Relaxed structures: SrCa5Mg4

Films of SrCa5Mg4 with (110) faces were cut to different thicknesses. Each has the bulk's composition, and bare surfaces. Indices refer to the conventional cell of the ordered crystal (P4/mmm). The in-plane lattice was held at the bulk's, and all atoms relaxed.

The (110) surface of SrCa5Mg4 (P4/mmm), 5.6 Å film, relaxed in r2SCAN:
20
Lattice="21.9939 0 0 0 5.6393 0 0 0 15.7873" pbc="T T F"
Ca 7.029 0 5.848
Ca 14.965 0 5.848
Ca 10.997 0 6.431
Sr 0 2.82 6.408
Ca 3.098 0 6.541
Ca 18.896 0 6.541
Mg 5.408 2.82 6.909
Mg 16.585 2.82 6.909
Mg 8.68 2.82 6.951
Mg 13.314 2.82 6.951
Mg 8.68 0 8.836
Mg 13.314 0 8.836
Mg 5.408 0 8.878
Mg 16.585 0 8.878
Ca 3.098 2.82 9.246
Ca 18.896 2.82 9.246
Sr 0 0 9.38
Ca 10.997 2.82 9.356
Ca 7.029 2.82 9.939
Ca 14.965 2.82 9.939

The (110) surface of SrCa5Mg4 (P4/mmm), 5.6 Å film, relaxed in PBEsol:
20
Lattice="21.579 0 0 0 5.5686 0 0 0 15.7873" pbc="T T F"
Ca 6.885 0 5.854
Ca 14.694 0 5.854
Ca 10.789 0 6.43
Sr 0 2.784 6.436
Ca 3.005 0 6.556
Ca 18.574 0 6.556
Mg 5.277 2.784 6.918
Mg 16.302 2.784 6.918
Mg 8.528 2.784 6.955
Mg 13.051 2.784 6.955
Mg 8.528 0 8.832
Mg 13.051 0 8.832
Mg 5.277 0 8.869
Mg 16.302 0 8.869
Ca 3.005 2.784 9.231
Ca 18.574 2.784 9.231
Sr 0 0 9.351
Ca 10.789 2.784 9.357
Ca 6.885 2.784 9.933
Ca 14.694 2.784 9.933

The (110) surface of SrCa5Mg4 (P4/mmm), 8.4 Å film, relaxed in r2SCAN:
30
Lattice="21.9939 0 0 0 5.6393 0 0 0 18.5746" pbc="T T F"
Sr 0 2.82 6.232
Ca 7.014 0 6.525
Ca 10.997 0 6.479
Ca 14.98 0 6.525
Ca 3.011 0 6.579
Ca 18.983 0 6.579
Mg 9.033 2.82 6.609
Mg 12.961 2.82 6.609
Mg 4.986 2.82 6.687
Mg 17.008 2.82 6.687
Sr 0 0 9.287
Mg 5.009 0 9.287
Mg 9.044 0 9.287
Mg 12.95 0 9.287
Mg 16.985 0 9.287
Ca 2.886 2.82 9.287
Ca 7.031 2.82 9.287
Ca 10.997 2.82 9.287
Ca 14.963 2.82 9.287
Ca 19.108 2.82 9.287
Mg 4.986 2.82 11.887
Mg 17.008 2.82 11.887
Ca 3.011 0 11.995
Ca 7.014 0 12.05
Ca 14.98 0 12.05
Ca 18.983 0 11.995
Mg 9.033 2.82 11.966
Mg 12.961 2.82 11.966
Ca 10.997 0 12.095
Sr 0 2.82 12.343

The (110) surface of SrCa5Mg4 (P4/mmm), 8.4 Å film, relaxed in PBEsol:
30
Lattice="21.579 0 0 0 5.5686 0 0 0 18.5746" pbc="T T F"
Sr 0 2.784 6.293
Ca 6.859 0 6.539
Ca 10.789 0 6.516
Ca 14.72 0 6.539
Ca 2.918 0 6.615
Ca 18.661 0 6.615
Mg 8.848 2.784 6.634
Mg 12.731 2.784 6.634
Mg 4.865 2.784 6.704
Mg 16.714 2.784 6.704
Sr 0 0 9.287
Mg 4.894 0 9.287
Mg 8.851 0 9.287
Mg 12.728 0 9.287
Mg 16.685 0 9.287
Ca 2.799 2.784 9.287
Ca 6.877 2.784 9.287
Ca 10.789 2.784 9.287
Ca 14.702 2.784 9.287
Ca 18.78 2.784 9.287
Mg 4.865 2.784 11.87
Mg 8.848 2.784 11.941
Mg 12.731 2.784 11.941
Mg 16.714 2.784 11.87
Ca 2.918 0 11.96
Ca 6.859 0 12.036
Ca 14.72 0 12.036
Ca 18.661 0 11.96
Ca 10.789 0 12.058
Sr 0 2.784 12.282

The (110) surface of SrCa5Mg4 (P4/mmm), 11.1 Å film, relaxed in r2SCAN:
40
Lattice="21.9939 0 0 0 5.6393 0 0 0 21.3618" pbc="T T F"
Sr 0 2.82 6.198
Ca 7.009 0 6.413
Ca 10.997 0 6.392
Ca 14.985 0 6.413
Ca 3.036 0 6.489
Ca 18.957 0 6.489
Mg 5.063 2.82 6.677
Mg 9.007 2.82 6.695
Mg 12.987 2.82 6.695
Mg 16.931 2.82 6.677
Mg 9.023 0 9.112
Mg 12.971 0 9.112
Sr 0 0 9.191
Mg 5.029 0 9.17
Mg 16.965 0 9.17
Ca 2.997 2.82 9.298
Ca 18.997 2.82 9.298
Ca 7.031 2.82 9.367
Ca 10.997 2.82 9.372
Ca 14.962 2.82 9.367
Ca 7.031 0 11.995
Ca 10.997 0 11.99
Ca 14.962 0 11.995
Ca 2.997 0 12.064
Ca 18.997 0 12.064
Sr 0 2.82 12.171
Mg 5.029 2.82 12.192
Mg 9.023 2.82 12.25
Mg 12.971 2.82 12.25
Mg 16.965 2.82 12.192
Mg 5.063 0 14.685
Mg 9.007 0 14.667
Mg 12.987 0 14.667
Mg 16.931 0 14.685
Ca 3.036 2.82 14.873
Ca 7.009 2.82 14.949
Ca 14.985 2.82 14.949
Ca 18.957 2.82 14.873
Ca 10.997 2.82 14.97
Sr 0 0 15.164

The (110) surface of SrCa5Mg4 (P4/mmm), 11.1 Å film, relaxed in PBEsol:
40
Lattice="21.579 0 0 0 5.5686 0 0 0 21.3618" pbc="T T F"
Sr 0 2.784 6.298
Ca 10.789 0 6.436
Ca 2.946 0 6.55
Ca 6.862 0 6.462
Ca 14.717 0 6.462
Ca 18.633 0 6.55
Mg 4.935 2.784 6.721
Mg 8.834 2.784 6.726
Mg 12.745 2.784 6.726
Mg 16.644 2.784 6.721
Mg 8.847 0 9.144
Mg 12.732 0 9.144
Sr 0 0 9.226
Mg 4.91 0 9.203
Mg 16.668 0 9.203
Ca 2.901 2.784 9.312
Ca 18.678 2.784 9.312
Ca 6.884 2.784 9.37
Ca 10.789 2.784 9.376
Ca 14.695 2.784 9.37
Ca 2.901 0 12.05
Ca 6.884 0 11.992
Ca 10.789 0 11.986
Ca 14.695 0 11.992
Ca 18.678 0 12.05
Sr 0 2.784 12.136
Mg 4.91 2.784 12.158
Mg 8.847 2.784 12.218
Mg 12.732 2.784 12.218
Mg 16.668 2.784 12.158
Mg 4.935 0 14.641
Mg 8.834 0 14.636
Mg 12.745 0 14.636
Mg 16.644 0 14.641
Ca 2.946 2.784 14.812
Ca 18.633 2.784 14.812
Ca 6.862 2.784 14.9
Ca 10.789 2.784 14.926
Ca 14.717 2.784 14.9
Sr 0 0 15.064
